Relaxed structures: MoN

In MoN, one N atom in 16 (site 2 of 2) was replaced by C or O. All runs used one cell of 32 atoms, in which the atoms and the lattice relaxed.

C substituting for N (site 2 of 2) in MoN (P31c), 1 in 16, relaxed in LDA:
{"group": "P3m1", "cell": {"a": 5.656, "c": 11.183}, "sites": [["C", "1a", 0, 0, 0.385], ["Mo", "1b", "1/3", "2/3", 0.0066], ["Mo", "1b", "1/3", "2/3", 0.2561], ["Mo", "1b", "1/3", "2/3", 0.506], ["Mo", "1b", "1/3", "2/3", 0.7567], ["Mo", "3d", 0.3142, 0.1571, 0.754], ["Mo", "3d", 0.3165, 0.1583, 0.2543], ["Mo", "3d", 0.3443, 0.1721, 0.5033], ["Mo", "3d", 0.3526, 0.1763, 0.0039], ["N", "1a", 0, 0, 0.8884], ["N", "1c", "2/3", "1/3", 0.1349], ["N", "1c", "2/3", "1/3", 0.6402], ["N", "3d", 0.0003, 0.5002, 0.8769], ["N", "3d", 0.1664, 0.3329, 0.6272], ["N", "3d", 0.1668, 0.3335, 0.1273], ["N", "3d", 0.5004, 0.0009, 0.3771]]}

O substituting for N (site 2 of 2) in MoN (P31c), 1 in 16, relaxed in LDA:
{"group": "P3m1", "cell": {"a": 5.646, "c": 11.219}, "sites": [["Mo", "1b", "1/3", "2/3", 0.0066], ["Mo", "1b", "1/3", "2/3", 0.2577], ["Mo", "1b", "1/3", "2/3", 0.5077], ["Mo", "1b", "1/3", "2/3", 0.7573], ["Mo", "3d", 0.3122, 0.1561, 0.7544], ["Mo", "3d", 0.3205, 0.1602, 0.2511], ["Mo", "3d", 0.352, 0.176, 0.003], ["Mo", "3d", 0.3604, 0.1802, 0.506], ["N", "1a", 0, 0, 0.8887], ["N", "1c", "2/3", "1/3", 0.1398], ["N", "1c", "2/3", "1/3", 0.6375], ["N", "3d", 0.0006, 0.5003, 0.8758], ["N", "3d", 0.1667, 0.3334, 0.6262], ["N", "3d", 0.167, 0.3339, 0.1252], ["N", "3d", 0.5003, 0.0006, 0.3768], ["O", "1a", 0, 0, 0.3953]]}
